Relaxed structures: In2Ga2P3As

Biaxial strain was applied to In2Ga2P3As in the (001) plane. Positive strain is tensile. Indices refer to the conventional cell of the ordered crystal (Pm). On the hexagonal axes of the simpler crystal in which P and As aren't told apart, (001) is of the type {0001}. The atoms and the rest of the lattice relaxed, so that the only stress is the imposed one.

In2Ga2P3As (Pm), relaxed in r2SCAN (VASP):
{"group": "Pm", "cell": {"a": 7.007, "b": 4.048, "c": 7.049, "beta": 109.3}, "sites": [["As", "1b", 0.1198, 0.5, 0.8583], ["Ga", "1a", 0.5009, 0, 0.5008], ["Ga", "1b", 0.9975, 0.5, 0.4943], ["In", "1a", 0.9963, 0, 0.007], ["In", "1b", 0.5071, 0.5, 0.0039], ["P", "1a", 0.1299, 0, 0.3897], ["P", "1a", 0.6186, 0, 0.8572], ["P", "1b", 0.6297, 0.5, 0.3889]]}

In2Ga2P3As (Pm), relaxed in r2SCAN+rVV10 (VASP):
{"group": "Pm", "cell": {"a": 6.984, "b": 4.033, "c": 7.03, "beta": 109.3}, "sites": [["As", "1b", 0.1202, 0.5, 0.858], ["Ga", "1a", 0.5003, 0, 0.5004], ["Ga", "1b", 0.9968, 0.5, 0.494], ["In", "1a", 0.9969, 0, 0.0076], ["In", "1b", 0.5078, 0.5, 0.0042], ["P", "1a", 0.1297, 0, 0.3901], ["P", "1a", 0.619, 0, 0.8567], ["P", "1b", 0.6293, 0.5, 0.3889]]}

In2Ga2P3As (Pm), relaxed in optB88-vdW (SIESTA):
{"group": "Pm", "cell": {"a": 7.137, "b": 4.121, "c": 7.169, "beta": 109.33}, "sites": [["As", "1b", 0.1202, 0.5, 0.8592], ["Ga", "1a", 0.5008, 0, 0.5004], ["Ga", "1b", 0.9973, 0.5, 0.494], ["In", "1a", 0.9964, 0, 0.0068], ["In", "1b", 0.5068, 0.5, 0.0038], ["P", "1a", 0.1298, 0, 0.3893], ["P", "1a", 0.6191, 0, 0.8581], ["P", "1b", 0.6296, 0.5, 0.3884]]}

In2Ga2P3As (Pm), -0.75% biaxial strain in the (001) plane, relaxed in r2SCAN (VASP):
{"group": "Pm", "cell": {"a": 6.953, "b": 4.017, "c": 7.068, "beta": 109.09}, "sites": [["As", "1b", 0.1192, 0.5, 0.8567], ["Ga", "1a", 0.5014, 0, 0.5017], ["Ga", "1b", 0.9976, 0.5, 0.4944], ["In", "1a", 0.9968, 0, 0.0082], ["In", "1b", 0.5073, 0.5, 0.0052], ["P", "1a", 0.13, 0, 0.3891], ["P", "1a", 0.6183, 0, 0.8564], ["P", "1b", 0.6294, 0.5, 0.3883]]}

In2Ga2P3As (Pm), -0.75% biaxial strain in the (001) plane, relaxed in PBEsol (VASP):
{"group": "Pm", "cell": {"a": 6.931, "b": 4.006, "c": 7.044, "beta": 109.08}, "sites": [["As", "1b", 0.1193, 0.5, 0.8569], ["Ga", "1a", 0.5012, 0, 0.5008], ["Ga", "1b", 0.9974, 0.5, 0.4937], ["In", "1a", 0.9966, 0, 0.009], ["In", "1b", 0.5078, 0.5, 0.0056], ["P", "1a", 0.1301, 0, 0.3895], ["P", "1a", 0.6181, 0, 0.8561], ["P", "1b", 0.6295, 0.5, 0.3883]]}

In2Ga2P3As (Pm), -0.75% biaxial strain in the (001) plane, relaxed in r2SCAN+rVV10 (VASP):
{"group": "Pm", "cell": {"a": 6.932, "b": 4.003, "c": 7.049, "beta": 109.09}, "sites": [["As", "1b", 0.1197, 0.5, 0.8569], ["Ga", "1a", 0.5006, 0, 0.5008], ["Ga", "1b", 0.9968, 0.5, 0.4947], ["In", "1a", 0.9975, 0, 0.0092], ["In", "1b", 0.5081, 0.5, 0.005], ["P", "1a", 0.1296, 0, 0.3898], ["P", "1a", 0.6188, 0, 0.8556], ["P", "1b", 0.6289, 0.5, 0.388]]}

In2Ga2P3As (Pm), -0.75% biaxial strain in the (001) plane, relaxed in optB88-vdW (SIESTA):
{"group": "Pm", "cell": {"a": 7.083, "b": 4.091, "c": 7.187, "beta": 109.13}, "sites": [["As", "1b", 0.1198, 0.5, 0.8579], ["Ga", "1a", 0.501, 0, 0.5011], ["Ga", "1b", 0.9974, 0.5, 0.4943], ["In", "1a", 0.9969, 0, 0.0079], ["In", "1b", 0.5071, 0.5, 0.0049], ["P", "1a", 0.1297, 0, 0.3887], ["P", "1a", 0.6188, 0, 0.8573], ["P", "1b", 0.6292, 0.5, 0.3879]]}

In2Ga2P3As (Pm), +0.75% biaxial strain in the (001) plane, relaxed in r2SCAN (VASP):
{"group": "Pm", "cell": {"a": 7.032, "b": 4.078, "c": 7.058, "beta": 109.51}, "sites": [["As", "1b", 0.8595, 0.5, 0.1203], ["Ga", "1a", 0.5003, 0, 0.5008], ["Ga", "1b", 0.4939, 0.5, 0.9973], ["In", "1a", 0.0059, 0, 0.996], ["In", "1b", 0.0027, 0.5, 0.5068], ["P", "1a", 0.3903, 0, 0.1299], ["P", "1a", 0.8581, 0, 0.619], ["P", "1b", 0.3893, 0.5, 0.6299]]}

In2Ga2P3As (Pm), +0.75% biaxial strain in the (001) plane, relaxed in PBEsol (VASP):
{"group": "Pm", "cell": {"a": 7.004, "b": 4.066, "c": 7.036, "beta": 109.49}, "sites": [["As", "1b", 0.8596, 0.5, 0.1203], ["Ga", "1a", 0.4995, 0, 0.5006], ["Ga", "1b", 0.4929, 0.5, 0.9972], ["In", "1a", 0.0063, 0, 0.9957], ["In", "1b", 0.0033, 0.5, 0.5072], ["P", "1a", 0.3907, 0, 0.1302], ["P", "1a", 0.858, 0, 0.6188], ["P", "1b", 0.3896, 0.5, 0.6301]]}

In2Ga2P3As (Pm), +0.75% biaxial strain in the (001) plane, relaxed in r2SCAN+rVV10 (VASP):
{"group": "Pm", "cell": {"a": 7.011, "b": 4.064, "c": 7.037, "beta": 109.5}, "sites": [["As", "1b", 0.8591, 0.5, 0.1206], ["Ga", "1a", 0.5001, 0, 0.5002], ["Ga", "1b", 0.4934, 0.5, 0.9969], ["In", "1a", 0.006, 0, 0.9963], ["In", "1b", 0.0032, 0.5, 0.5072], ["P", "1a", 0.3905, 0, 0.1299], ["P", "1a", 0.858, 0, 0.6192], ["P", "1b", 0.3897, 0.5, 0.6297]]}

In2Ga2P3As (Pm), +0.75% biaxial strain in the (001) plane, relaxed in optB88-vdW (SIESTA):
{"group": "Pm", "cell": {"a": 7.151, "b": 4.153, "c": 7.19, "beta": 109.53}, "sites": [["As", "1b", 0.8605, 0.5, 0.1207], ["Ga", "1a", 0.4997, 0, 0.5005], ["Ga", "1b", 0.4937, 0.5, 0.9973], ["In", "1a", 0.0057, 0, 0.996], ["In", "1b", 0.0026, 0.5, 0.5066], ["P", "1a", 0.3899, 0, 0.1298], ["P", "1a", 0.859, 0, 0.6194], ["P", "1b", 0.3889, 0.5, 0.6299]]}

In2Ga2P3As (Pm), +1.5% biaxial strain in the (001) plane, relaxed in r2SCAN (VASP):
{"group": "Pm", "cell": {"a": 7.015, "b": 4.108, "c": 7.111, "beta": 109.7}, "sites": [["As", "1b", 0.8608, 0.5, 0.1207], ["Ga", "1a", 0.4997, 0, 0.5006], ["Ga", "1b", 0.4936, 0.5, 0.9974], ["In", "1a", 0.0046, 0, 0.9954], ["In", "1b", 0.0017, 0.5, 0.5064], ["P", "1a", 0.3907, 0, 0.13], ["P", "1a", 0.859, 0, 0.6192], ["P", "1b", 0.3899, 0.5, 0.6303]]}

In2Ga2P3As (Pm), +1.5% biaxial strain in the (001) plane, relaxed in PBEsol (VASP):
{"group": "Pm", "cell": {"a": 6.985, "b": 4.096, "c": 7.088, "beta": 109.7}, "sites": [["As", "1b", 0.861, 0.5, 0.1208], ["Ga", "1a", 0.4988, 0, 0.5003], ["Ga", "1b", 0.4926, 0.5, 0.9971], ["In", "1a", 0.0051, 0, 0.9952], ["In", "1b", 0.0021, 0.5, 0.5069], ["P", "1a", 0.3912, 0, 0.1303], ["P", "1a", 0.859, 0, 0.6191], ["P", "1b", 0.3902, 0.5, 0.6304]]}

In2Ga2P3As (Pm), +1.5% biaxial strain in the (001) plane, relaxed in r2SCAN+rVV10 (VASP):
{"group": "Pm", "cell": {"a": 6.993, "b": 4.094, "c": 7.089, "beta": 109.7}, "sites": [["As", "1b", 0.8603, 0.5, 0.1209], ["Ga", "1a", 0.4998, 0, 0.5002], ["Ga", "1b", 0.4929, 0.5, 0.9969], ["In", "1a", 0.0046, 0, 0.9958], ["In", "1b", 0.0021, 0.5, 0.5067], ["P", "1a", 0.3909, 0, 0.13], ["P", "1a", 0.8591, 0, 0.6194], ["P", "1b", 0.3903, 0.5, 0.63]]}

In2Ga2P3As (Pm), +1.5% biaxial strain in the (001) plane, relaxed in optB88-vdW (SIESTA):
{"group": "Pm", "cell": {"a": 7.131, "b": 4.184, "c": 7.243, "beta": 109.74}, "sites": [["As", "1b", 0.8618, 0.5, 0.1211], ["Ga", "1a", 0.4992, 0, 0.5004], ["Ga", "1b", 0.4933, 0.5, 0.9971], ["In", "1a", 0.0044, 0, 0.9955], ["In", "1b", 0.0015, 0.5, 0.5062], ["P", "1a", 0.3904, 0, 0.1299], ["P", "1a", 0.8599, 0, 0.6196], ["P", "1b", 0.3895, 0.5, 0.6302]]}

In2Ga2P3As (Pm), +1.5% biaxial strain in the (001) plane, other dimensions held, relaxed in r2SCAN (VASP):
{"group": "Pm", "cell": {"a": 7.059, "b": 4.108, "c": 7.111, "beta": 109.57}, "sites": [["As", "1b", 0.8602, 0.5, 0.1204], ["Ga", "1a", 0.5003, 0, 0.5008], ["Ga", "1b", 0.4942, 0.5, 0.9974], ["In", "1a", 0.0052, 0, 0.9958], ["In", "1b", 0.002, 0.5, 0.5065], ["P", "1a", 0.3902, 0, 0.1298], ["P", "1a", 0.8586, 0, 0.6192], ["P", "1b", 0.3892, 0.5, 0.63]]}

In2Ga2P3As (Pm), +1.5% biaxial strain in the (001) plane, other dimensions held, relaxed in PBEsol (VASP):
{"group": "Pm", "cell": {"a": 7.035, "b": 4.096, "c": 7.088, "beta": 109.56}, "sites": [["As", "1b", 0.8602, 0.5, 0.1205], ["Ga", "1a", 0.4997, 0, 0.5006], ["Ga", "1b", 0.4932, 0.5, 0.9972], ["In", "1a", 0.0056, 0, 0.9956], ["In", "1b", 0.0026, 0.5, 0.507], ["P", "1a", 0.3905, 0, 0.13], ["P", "1a", 0.8586, 0, 0.619], ["P", "1b", 0.3895, 0.5, 0.6301]]}

In2Ga2P3As (Pm), +1.5% biaxial strain in the (001) plane, other dimensions held, relaxed in r2SCAN+rVV10 (VASP):
{"group": "Pm", "cell": {"a": 7.042, "b": 4.094, "c": 7.089, "beta": 109.57}, "sites": [["As", "1b", 0.8596, 0.5, 0.1204], ["Ga", "1a", 0.5006, 0, 0.5007], ["Ga", "1b", 0.4934, 0.5, 0.997], ["In", "1a", 0.0054, 0, 0.9961], ["In", "1b", 0.0025, 0.5, 0.5066], ["P", "1a", 0.3903, 0, 0.13], ["P", "1a", 0.8587, 0, 0.6193], ["P", "1b", 0.3896, 0.5, 0.6298]]}

In2Ga2P3As (Pm), +1.5% biaxial strain in the (001) plane, other dimensions held, relaxed in optB88-vdW (SIESTA):
{"group": "Pm", "cell": {"a": 7.181, "b": 4.184, "c": 7.243, "beta": 109.6}, "sites": [["As", "1b", 0.861, 0.5, 0.1208], ["Ga", "1a", 0.4999, 0, 0.5006], ["Ga", "1b", 0.4938, 0.5, 0.9972], ["In", "1a", 0.0053, 0, 0.9959], ["In", "1b", 0.0021, 0.5, 0.5063], ["P", "1a", 0.3898, 0, 0.1297], ["P", "1a", 0.8596, 0, 0.6197], ["P", "1b", 0.3887, 0.5, 0.6299]]}
